Computed properties of Zn3Se2 (P4mm)

This crystal was modelled from Cu3Te2 (P4mm) by replacing Te by Se, then replacing Cu by Zn.

The geometry is from PBEsol (VASP, 500 eV cutoff) under symmetry constraints. Values from the machine-learned potential PET-OMat-S follow a separate relaxation.

Computing times, on virtual CPUs of a shared server
Method | k-points | Work | Runs | Total CPU time
PBEsol (VASP) | 9×9×6 | 5 cells of 5 atoms, relaxed | 51 | 2.3 h
PET-OMat-S | n/a | 5 cells of 5 atoms, relaxed, some with phonons and elastic constants | 128 | 0.8 min
This crystal was computed as one of a series. A total includes any relaxation, mostly from another method's geometry, and further runs for band edges, spin states, other properties or references, whose cells and meshes can differ.

An atom moved by 1.1 Å as the cell relaxed, so its bonds may not be those that it was built with. The cell's proportions changed by 40% as it relaxed. A machine-learned potential finds that this structure, once disturbed, distorts and gains at least 19 meV per atom.

data_Zn3Se2
_symmetry_space_group_name_H-M 'P4mm'
_symmetry_Int_Tables_number 99
_cell_length_a 3.998
_cell_length_b 3.998
_cell_length_c 8.408
_cell_angle_alpha 90
_cell_angle_beta 90
_cell_angle_gamma 90
loop_
_atom_site_label
_atom_site_fract_x
_atom_site_fract_y
_atom_site_fract_z
Zn1 0 0.5 0.9701
Zn2 0 0 0.3897
Se1 0 0 0.79
Se2 0.5 0.5 0.15

Property | PBEsol | PET-OMat-S
Band gap (eV) | 1.34 | n/a
Formation energy (eV/atom) | −0.134 | −0.254
Volume per atom (Å³) | 26.88 | 31.25
Bulk modulus (GPa) | n/a | 8
Harmonic-mean hole mass (m_e) | 0.52 | n/a

In PBEsol the gap is indirect; the valence edge is mainly Zn s.

At 0 K, PET-OMat-S finds it unstable, with imaginary vibration in a supercell of 80 atoms (down to 29i cm⁻¹).